Hexagonal Ti2Pd3Ni3 from first principles

The starting structure is that of TiPd3 (P63/mmc), with the Pd on one of its sites replaced by Ni.

Method
VASP relaxed the atoms and the lattice in PBE, with PBE PAW potentials (Ti_pv, Ni_pv, Pd), a 520 eV cutoff, Gaussian smearing of 0.1 eV and 6×6×3 k-points along the computed cell's own vectors. The spins are collinear and spin–orbit coupling is left out, so no moment has an orbital part. An atom's moment is the part within a sphere round it, so the atoms' moments needn't add up to the cell's.

Computing times, on virtual CPUs of a shared server
Method | k-points | Work | Runs | Total CPU time
PBE (VASP) | 6×6×3 | 1 cell of 16 atoms, relaxed | 4 | 74 min
A total includes any relaxation, mostly from another method's geometry, and further runs for band edges, spin states, other properties or references, whose cells and meshes can differ.

The PBE formation energy is against the pure elements, each relaxed by the same method, and has no fitted corrections. In a test on known compounds, such values lay typically 0.05 eV per atom from measured enthalpies, and over 0.18 in one case of ten. It doesn't show whether the crystal is stable against other compounds.

Results
Property | Method and value
Net spin moment of the 16-atom cell | PBE gives 0.00 μB
Formation energy | PBE gives −0.506 eV/atom
Volume | PBE gives 13.52 Å³ per atom

In PBE the state given has no atom with a moment of 0.1 μB or more, and no gap or one of under 0.1 eV. Its spins started with sizes of 1.5 μB on Ni. The crystal was first relaxed from a start with parallel spins, and two other patterns of signs were then tried at that geometry. Both ended with much the same moments as the first. An order that wasn't tried may lie lower. The relaxation kept the symmetry of the atoms and their starting spins. Any distortions of under 0.02 Å were then averaged out.

Structure
The crystal is hexagonal, P63/mmc (No. 194), with a = 5.377 Å, c = 8.639 Å. These and the sites are of the conventional cell, and the computed one has 16 atoms.

Element | Site | Position | Spin moment in PBE (μB)
Ti | 2a | 0, 0, 0 | 0.00
Ti | 2c | 1/3, 2/3, 1/4 | 0.00
Ni | 6g | 0, 1/2, 0 | 0.00
Pd | 6h | 0.3387, 0.1694, 1/4 | 0.00